Relaxed structures: Hf3Ta4C7

In Hf3Ta4C7, one Hf atom in 6 (site 2 of 2) was replaced by Sc, Zr or W. All runs used one cell of 28 atoms, in which the atoms and the lattice relaxed.

Hf3Ta4C7 (P-1), relaxed in r2SCAN:
{"group": "P-1", "cell": {"a": 3.201, "b": 5.555, "c": 9.605, "alpha": 84.45, "beta": 89.99, "gamma": 73.28}, "sites": [["C", "1d", 0.5, 0, 0], ["C", "2i", 0.0754, 0.8489, 0.2839], ["C", "2i", 0.218, 0.564, 0.8591], ["C", "2i", 0.352, 0.2958, 0.43], ["Hf", "1b", 0, 0, 0.5], ["Hf", "2i", 0.4278, 0.1441, 0.2143], ["Ta", "2i", 0.1424, 0.7157, 0.0696], ["Ta", "2i", 0.2853, 0.429, 0.6441]]}

Hf3Ta4C7 (P-1), relaxed in PBEsol:
{"group": "P-1", "cell": {"a": 3.183, "b": 5.523, "c": 9.549, "alpha": 84.46, "beta": 90.0, "gamma": 73.28}, "sites": [["C", "1d", 0.5, 0, 0], ["C", "2i", 0.0754, 0.849, 0.2839], ["C", "2i", 0.218, 0.564, 0.8591], ["C", "2i", 0.3521, 0.2957, 0.43], ["Hf", "1b", 0, 0, 0.5], ["Hf", "2i", 0.4278, 0.1443, 0.2145], ["Ta", "2i", 0.1423, 0.7158, 0.0696], ["Ta", "2i", 0.2853, 0.4288, 0.6441]]}

Hf3Ta4C7 (P-1), relaxed in r2SCAN+rVV10:
{"group": "P-1", "cell": {"a": 3.195, "b": 5.544, "c": 9.586, "alpha": 84.46, "beta": 89.99, "gamma": 73.28}, "sites": [["C", "1d", 0.5, 0, 0], ["C", "2i", 0.0753, 0.849, 0.2839], ["C", "2i", 0.218, 0.5641, 0.8591], ["C", "2i", 0.352, 0.2958, 0.43], ["Hf", "1b", 0, 0, 0.5], ["Hf", "2i", 0.4278, 0.1441, 0.2144], ["Ta", "2i", 0.1424, 0.7158, 0.0696], ["Ta", "2i", 0.2854, 0.429, 0.6441]]}

Sc substituting for Hf (site 2 of 2) in Hf3Ta4C7 (P-1), 1 in 6, relaxed in r2SCAN:
28
Lattice="5.323 1.5996 -0.0006 0 6.3984 0.0004 -0.9692 -3.1985 9.5465" pbc="T T T"
C 0 1.6 0
C 0 4.799 0
Ta 1.44 3.198 0.671
Ta 1.446 6.401 0.659
C 2.863 1.599 1.343
C 2.863 4.799 1.347
Hf 4.346 3.195 2.057
Hf 4.339 6.403 2.056
C 0.536 0 2.701
C 0.526 3.199 2.711
Ta 1.937 1.596 3.418
Ta 1.916 4.803 3.401
C 3.32 -0.006 4.103
C 3.321 3.205 4.104
Sc -0.485 0 4.773
Hf -0.485 3.2 4.774
C 1.034 1.606 5.443
C 1.033 4.794 5.442
Ta 2.416 0.005 6.128
Ta 2.438 3.196 6.145
C 3.818 1.6 6.846
C 3.828 4.8 6.835
Hf 0.008 -1.595 7.489
Hf 0.014 1.596 7.491
C 1.491 0.001 8.203
C 1.49 3.2 8.2
Ta 2.914 -1.597 8.875
Ta 2.908 1.598 8.888

Sc substituting for Hf (site 2 of 2) in Hf3Ta4C7 (P-1), 1 in 6, relaxed in PBEsol:
28
Lattice="5.2911 1.5899 -0.0004 0 6.3597 0.0009 -0.9632 -3.1786 9.4905" pbc="T T T"
C 0 1.59 0
C 0 4.77 0.001
Ta 1.433 3.178 0.667
Ta 1.437 6.361 0.656
C 2.847 1.59 1.336
C 2.847 4.77 1.34
Hf 4.32 3.176 2.046
Hf 4.315 6.364 2.045
C 0.531 0.001 2.689
C 0.523 3.179 2.696
Ta 1.925 1.586 3.395
Ta 1.907 4.774 3.382
C 3.305 -0.003 4.08
C 3.305 3.184 4.081
Sc -0.482 0.001 4.745
Hf -0.482 3.18 4.746
C 1.023 1.595 5.41
C 1.023 4.767 5.41
Ta 2.403 0.005 6.095
Ta 2.421 3.177 6.11
C 3.797 1.59 6.802
C 3.805 4.771 6.796
Hf 0.008 -1.585 7.445
Hf 0.013 1.587 7.446
C 1.481 0.002 8.155
C 1.481 3.181 8.151
Ta 2.895 -1.587 8.824
Ta 2.891 1.589 8.835

Zr substituting for Hf (site 2 of 2) in Hf3Ta4C7 (P-1), 1 in 6, relaxed in r2SCAN:
28
Lattice="5.3267 1.6037 -0.0005 0.0016 6.4092 0.0007 -0.9705 -3.2038 9.5656" pbc="T T T"
C 0 1.602 0
C 0.001 4.807 0.001
Ta 1.446 3.206 0.666
Ta 1.447 6.411 0.666
C 2.867 1.603 1.346
C 2.867 4.808 1.346
Hf 4.349 3.206 2.049
Hf 4.351 6.409 2.048
C 0.535 0.001 2.699
C 0.528 3.204 2.715
Ta 1.939 1.604 3.402
Ta 1.939 4.808 3.406
C 3.321 -0.01 4.108
C 3.325 3.216 4.107
Zr -0.485 0 4.783
Hf -0.484 3.205 4.783
C 1.036 1.614 5.457
C 1.034 4.797 5.459
Ta 2.418 0 6.163
Ta 2.42 3.206 6.16
C 3.822 1.603 6.867
C 3.831 4.81 6.852
Hf 0.008 -1.602 7.517
Hf 0.008 1.604 7.518
C 1.49 0.001 8.22
C 1.492 3.206 8.22
Ta 2.911 -1.601 8.9
Ta 2.912 1.603 8.9

Zr substituting for Hf (site 2 of 2) in Hf3Ta4C7 (P-1), 1 in 6, relaxed in PBEsol:
28
Lattice="5.2949 1.594 -0.0001 0.0014 6.3714 0.0004 -0.9636 -3.1853 9.5093" pbc="T T T"
C 0 1.593 0
C 0.001 4.779 0
Ta 1.437 3.186 0.662
Ta 1.438 6.373 0.661
C 2.85 1.594 1.338
C 2.85 4.779 1.339
Hf 4.322 3.187 2.038
Hf 4.324 6.372 2.038
C 0.53 0.001 2.685
C 0.524 3.185 2.699
Ta 1.927 1.595 3.384
Ta 1.926 4.779 3.385
C 3.304 -0.009 4.085
C 3.307 3.196 4.084
Zr -0.481 0 4.755
Hf -0.481 3.186 4.755
C 1.028 1.603 5.425
C 1.027 4.77 5.426
Ta 2.405 0 6.126
Ta 2.408 3.186 6.125
C 3.802 1.594 6.824
C 3.809 4.781 6.811
Hf 0.01 -1.593 7.471
Hf 0.01 1.594 7.472
C 1.482 0 8.171
C 1.484 3.187 8.171
Ta 2.895 -1.592 8.847
Ta 2.895 1.593 8.849

W substituting for Hf (site 2 of 2) in Hf3Ta4C7 (P-1), 1 in 6, relaxed in r2SCAN:
28
Lattice="5.2918 1.5941 -0.0008 -0.0006 6.3782 -0.003 -0.962 -3.1935 9.5157" pbc="T T T"
C 0 1.595 -0.001
C 0 4.784 -0.002
Ta 1.439 3.188 0.661
Ta 1.425 6.385 0.678
C 2.86 4.784 1.327
C 2.854 1.595 1.354
Hf 4.325 6.381 2.049
Hf 4.33 3.18 2.056
C 0.519 -0.008 2.738
C 0.531 3.196 2.714
Ta 1.938 1.588 3.399
Ta 1.931 4.797 3.407
C 3.337 0.021 4.11
C 3.339 3.166 4.1
W -0.481 -0.002 4.757
Hf -0.481 3.187 4.756
C 0.993 1.569 5.404
C 0.99 4.802 5.41
Ta 2.392 0.002 6.115
Ta 2.398 3.171 6.103
C 3.811 1.598 6.775
C 3.798 4.772 6.797
Hf 0 -1.59 7.457
Hf 0.004 1.587 7.461
C 1.475 -0.005 8.16
C 1.469 3.184 8.183
Ta 2.904 1.583 8.832
Ta 2.891 -1.598 8.853

W substituting for Hf (site 2 of 2) in Hf3Ta4C7 (P-1), 1 in 6, relaxed in PBEsol:
28
Lattice="5.2616 1.5848 -0.0003 -0.0005 6.3407 -0.0024 -0.9559 -3.1739 9.4631" pbc="T T T"
C 0 1.585 -0.001
C 0 4.756 -0.002
Ta 1.431 3.169 0.657
Ta 1.42 6.345 0.674
C 2.838 1.585 1.346
C 2.845 4.755 1.323
Hf 4.306 3.163 2.042
Hf 4.303 6.343 2.04
C 0.513 -0.007 2.728
C 0.53 3.176 2.698
Ta 1.924 1.58 3.378
Ta 1.926 4.764 3.385
C 3.324 0.025 4.088
C 3.326 3.143 4.079
W -0.478 -0.002 4.731
Hf -0.478 3.169 4.73
C 0.982 1.556 5.374
C 0.979 4.779 5.38
Ta 2.381 0.002 6.084
Ta 2.379 3.158 6.074
C 3.792 1.589 6.733
C 3.775 4.746 6.761
Hf -0.001 -1.582 7.42
Hf 0.002 1.579 7.419
C 1.467 -0.004 8.116
C 1.46 3.167 8.136
Ta 2.875 -1.588 8.804
Ta 2.885 1.577 8.785

W substituting for Hf (site 2 of 2) in Hf3Ta4C7 (P-1), 1 in 6, relaxed in r2SCAN+rVV10:
28
Lattice="5.2816 1.5911 -0.0012 -0.0005 6.3661 -0.0031 -0.9608 -3.1876 9.4966" pbc="T T T"
C 0 1.592 -0.001
C 0 4.775 -0.002
Ta 1.436 3.182 0.659
Ta 1.422 6.373 0.677
C 2.855 4.775 1.325
C 2.849 1.592 1.351
Hf 4.317 6.368 2.045
Hf 4.322 3.174 2.051
C 0.517 -0.008 2.733
C 0.53 3.19 2.708
Ta 1.934 1.586 3.391
Ta 1.928 4.788 3.4
C 3.331 0.021 4.101
C 3.333 3.16 4.091
W -0.481 -0.002 4.748
Hf -0.481 3.181 4.746
C 0.99 1.566 5.393
C 0.987 4.792 5.4
Ta 2.386 0.001 6.103
Ta 2.392 3.165 6.091
C 3.803 1.595 6.761
C 3.791 4.763 6.783
Hf -0.001 -1.587 7.442
Hf 0.003 1.584 7.446
C 1.471 -0.005 8.143
C 1.465 3.178 8.166
Ta 2.885 -1.595 8.835
Ta 2.898 1.579 8.814
